Crystal record: Sr2ZnPbS4 (P2/m)

Sr2ZnPbS4 was modelled from Sr2CaPbS4 (P2/m) by replacing Ca by Zn.

We optimised the atoms and lattice with plane-wave r2SCAN in our DFT code, keeping the symmetry. We then ran the hybrid HSE06 (our DFT code) on the result. For comparison we relaxed it with PBEsol (our DFT code).

Computing times, on virtual CPUs of a shared AMD EPYC server
Method | k-points | One run
r2SCAN (our DFT code) | 4×7×4 | 58 s on 1 CPU
PBEsol (our DFT code) | 4×7×4 | 35 s on 1 CPU
mBEEF (VASP) | 4×7×4 | not given
GLLB-SC (GPAW) | 4×7×4 | not given
HSE06 (our DFT code) | 2×4×2 | 39 s on 1 CPU
DD-r2SCANH (our DFT code) | 2×4×2 | 72 s on 1 CPU
One run is the wall time to compute the 8-atom cell from scratch, at fixed geometry with those k-points, plus any analysis of its bands, orbitals and charges, which differs between methods. One run of DD-r2SCANH (our DFT code) leaves out the run for its permittivity.

A machine-learned potential finds that this structure, once disturbed, distorts and gains at least 60 meV per atom. Spin-orbit coupling is left out of the properties listed below, though the crystal holds Pb. The formation energy's elemental references include the S8 molecule.

Property | r2SCAN | HSE06 | PBEsol
Band gap (eV) | 1.88 | 2.31 | 1.19
Formation energy (eV/atom) | −1.458 | n/a | −1.259
Volume per atom (Å³) | 24.98 | n/a | 23.91
Bulk modulus (GPa) | n/a | n/a | 47
Harmonic-mean electron mass (m_e) | 0.368 | n/a | 0.283
Harmonic-mean hole mass (m_e) | 0.67 | n/a | 0.65

In r2SCAN the gap is indirect; the valence edge is mainly S p; the conduction edge is mainly Zn s and Sr s. mBEEF in the program VASP disagrees on the harmonic-mean electron mass, giving 0.558 m_e.

At 0 K, r2SCAN finds it unstable, with imaginary vibration at the zone centre (down to 104i cm⁻¹).

The crystal is monoclinic (P2/m). Its primitive cell in fractional coordinates:
a, b, c = 6.962, 4.231, 7.137 Å; α, β, γ = 90°, 108.06°, 90°
S 0.2514 0 0.7535
S 0.7486 0 0.2465
S 0.2863 0.5 0.214
S 0.7137 0.5 0.786
Zn 0.5 0.5 0
Sr 0 0 0
Sr 0 0.5 0.5
Pb 0.5 0 0.5

Sr has 6 S at 2.84 to 3.27 Å; Zn has 6 S at 2.44 to 2.95 Å; Pb has 6 S at 2.87 to 3.00 Å.